Relaxed structures: MgZnHF3

In MgZnHF3, every Zn atom was replaced by Cd or Hg. Each began in the structure of MgZnHF3, and the atoms and the lattice relaxed within its symmetry.

MgCdHF3 (Cmcm), held on the lattice of MgZnHF3, relaxed in PBEsol (GPAW):
{"group": "Cmcm", "cell": {"a": 6.618, "b": 6.17, "c": 6.333}, "sites": [["Cd", "4c", 0, 0.4406, 0.25], ["F", "4c", 0, 0.1991, 0.75], ["F", "8e", 0.2193, 0.5, 0], ["H", "4c", 0, 0.1647, 0.25], ["Mg", "4a", 0, 0, 0]]}
